Relaxed structures: Sn5S2SeTe2

In Sn5S2SeTe2, every Sn atom was replaced by Mg, Zn or Hg. Each began in the structure of Sn5S2SeTe2, and the atoms and the lattice relaxed within its symmetry.

Mg5S2SeTe2 (C2/m), relaxed in PBEsol (VASP):
{"group": "C2/m", "cell": {"a": 12.986, "b": 3.912, "c": 9.638, "beta": 119.61}, "sites": [["Mg", "2b", 0, 0.5, 0], ["Mg", "4i", 0.1103, 0, 0.4114], ["Mg", "4i", 0.2085, 0.5, 0.7731], ["S", "4i", 0.2032, 0.5, 0.3141], ["Se", "2d", 0, 0.5, 0.5], ["Te", "4i", 0.102, 0, 0.8958]]}

Zn5S2SeTe2 (C2/m), unstable to distortion according to a learned potential, relaxed in PBEsol (VASP):
{"group": "C2/m", "cell": {"a": 12.678, "b": 3.752, "c": 9.362, "beta": 120.12}, "sites": [["S", "4i", 0.2099, 0.5, 0.3211], ["Se", "2d", 0, 0.5, 0.5], ["Te", "4i", 0.099, 0, 0.8952], ["Zn", "2b", 0, 0.5, 0], ["Zn", "4i", 0.1076, 0, 0.415], ["Zn", "4i", 0.2154, 0.5, 0.7693]]}

Hg5S2SeTe2 (C2/m), unstable to distortion according to a learned potential, relaxed in PBEsol (VASP):
{"group": "C2/m", "cell": {"a": 13.497, "b": 4.053, "c": 9.994, "beta": 119.74}, "sites": [["Hg", "2b", 0, 0.5, 0], ["Hg", "4i", 0.1075, 0, 0.4103], ["Hg", "4i", 0.2088, 0.5, 0.779], ["S", "4i", 0.2087, 0.5, 0.3177], ["Se", "2d", 0, 0.5, 0.5], ["Te", "4i", 0.0981, 0, 0.8944]]}

Hg5S2SeTe2 (C2/m), held on the lattice of Sn5S2SeTe2, relaxed in r2SCAN (VASP):
{"group": "C2/m", "cell": {"a": 14.264, "b": 4.295, "c": 10.487, "beta": 119.2}, "sites": [["Hg", "2b", 0, 0.5, 0], ["Hg", "4i", 0.0986, 0, 0.4148], ["Hg", "4i", 0.1995, 0.5, 0.7536], ["S", "4i", 0.233, 0.5, 0.3298], ["Se", "2d", 0, 0.5, 0.5], ["Te", "4i", 0.0787, 0, 0.8774]]}

Hg5S2SeTe2 (C2/m), held on the lattice of Sn5S2SeTe2, relaxed in PBEsol (VASP):
{"group": "C2/m", "cell": {"a": 14.085, "b": 4.247, "c": 10.33, "beta": 119.25}, "sites": [["Hg", "2b", 0, 0.5, 0], ["Hg", "4i", 0.1012, 0, 0.4143], ["Hg", "4i", 0.202, 0.5, 0.7652], ["S", "4i", 0.228, 0.5, 0.3266], ["Se", "2d", 0, 0.5, 0.5], ["Te", "4i", 0.0864, 0, 0.8843]]}
